Relaxed structures: W5Mo3

The amount of Re in W5Mo3 was varied, by putting it in place of one Mo atom (next to 4 Mo and 4 W) in cells of 24 and 16 atoms. In each cell the atoms and the lattice relaxed.

W5Mo3 (C2/m), relaxed in r2SCAN (VASP):
{"group": "C2/m", "cell": {"a": 5.461, "b": 17.865, "c": 2.733, "beta": 109.45}, "sites": [["Mo", "2b", 0, 0.5, 0], ["Mo", "4g", 0, 0.25, 0], ["W", "2a", 0, 0, 0], ["W", "8j", 0.2498, 0.1249, 0.5001]]}

Re substituting for Mo (next to 4 Mo and 4 W) in W5Mo3 (C2/m), 11.1% Re, relaxed in PBEsol (VASP):
24
Lattice="3.63 0 5.1433 -6.3572 0 2.5749 1.815 -8.8814 2.5716" pbc="T T T"
Mo -0.908 -4.44 2.573
Mo -3.633 -0.007 2.574
W -0.909 -0.002 2.573
W -2.725 -6.656 3.861
W -0.002 -6.657 3.857
W 2.723 -6.657 3.859
W -5.448 -2.23 3.86
W -2.725 -2.225 3.859
W -0.002 -2.225 3.86
Mo 3.63 -8.879 5.143
Mo -4.536 -4.441 5.144
Mo -1.818 -4.44 5.145
Mo 0.9 -4.441 5.147
Mo 3.629 -4.44 5.143
W 3.63 -0.002 5.143
W -0.911 -6.656 6.43
W 1.812 -6.652 6.433
W -3.634 -2.225 6.431
W -0.911 -2.225 6.432
W 1.812 -2.23 6.431
W -0.003 -8.874 7.717
Mo 2.721 -8.879 7.716
Re -0.003 -4.441 7.717
W -1.818 -6.652 9.001

Re substituting for Mo (next to 4 Mo and 4 W) in W5Mo3 (C2/m), 11.1% Re, relaxed in r2SCAN (VASP):
24
Lattice="3.6388 0 5.1555 -6.3701 0 2.5794 1.8194 -8.9089 2.5778" pbc="T T T"
Mo -0.911 -4.454 2.579
Mo -3.64 -0.007 2.579
W -0.911 -0.002 2.579
W -2.732 -6.679 3.866
W -0.001 -6.682 3.868
W 2.729 -6.682 3.866
W -5.459 -2.232 3.866
W -2.73 -2.23 3.867
W -0.003 -2.228 3.867
Mo 3.639 -8.907 5.155
Mo -4.545 -4.455 5.154
Mo -1.821 -4.454 5.157
Mo 0.903 -4.455 5.16
Mo 3.639 -4.454 5.155
W 3.639 -0.002 5.155
W -0.91 -6.679 6.447
W 1.816 -6.677 6.447
W -3.639 -2.228 6.446
W -0.912 -2.23 6.446
W 1.818 -2.232 6.447
W -0.001 -8.902 7.734
Mo 2.728 -8.907 7.734
Re -0.002 -4.455 7.734
W -1.819 -6.677 9.022

Re substituting for Mo (next to 4 Mo and 4 W) in W5Mo3 (C2/m), 16.7% Re, relaxed in PBEsol (VASP):
16
Lattice="-5.4465 0 0.0046 1.8198 0 -5.1321 -2.7232 -8.8942 0.0023" pbc="T T T"
W -5.443 -6.663 -3.842
W -2.718 -6.662 -3.848
W -2.717 -2.232 -3.846
W 0.004 -2.231 -3.849
W -1.813 -8.891 -2.564
Mo -4.537 -4.446 -2.561
Mo -1.813 -4.448 -2.564
Mo -1.813 -0.003 -2.564
W -6.355 -6.662 -1.275
W -3.631 -6.663 -1.281
W -3.631 -2.231 -1.279
W -0.909 -2.232 -1.282
Mo -5.446 -4.446 0.005
Re -2.723 -4.448 0.002
Mo -2.723 0 0.002
W 0 0 0

Re substituting for Mo (next to 4 Mo and 4 W) in W5Mo3 (C2/m), 16.7% Re, relaxed in r2SCAN (VASP):
16
Lattice="-5.4581 0 0 1.8193 0 -5.1415 -2.729 -8.9264 0" pbc="T T T"
W -5.459 -6.69 -3.856
W -2.726 -6.691 -3.857
W -2.728 -2.236 -3.857
W 0.001 -2.237 -3.857
W -1.819 -8.924 -2.571
Mo -4.548 -4.462 -2.571
Mo -1.819 -4.464 -2.571
Mo -1.819 -0.003 -2.571
W -6.371 -6.691 -1.284
W -3.638 -6.69 -1.285
W -3.64 -2.237 -1.284
W -0.911 -2.236 -1.284
Mo -5.458 -4.463 0
Re -2.729 -4.464 0
Mo -2.729 0 0
W 0 0 0
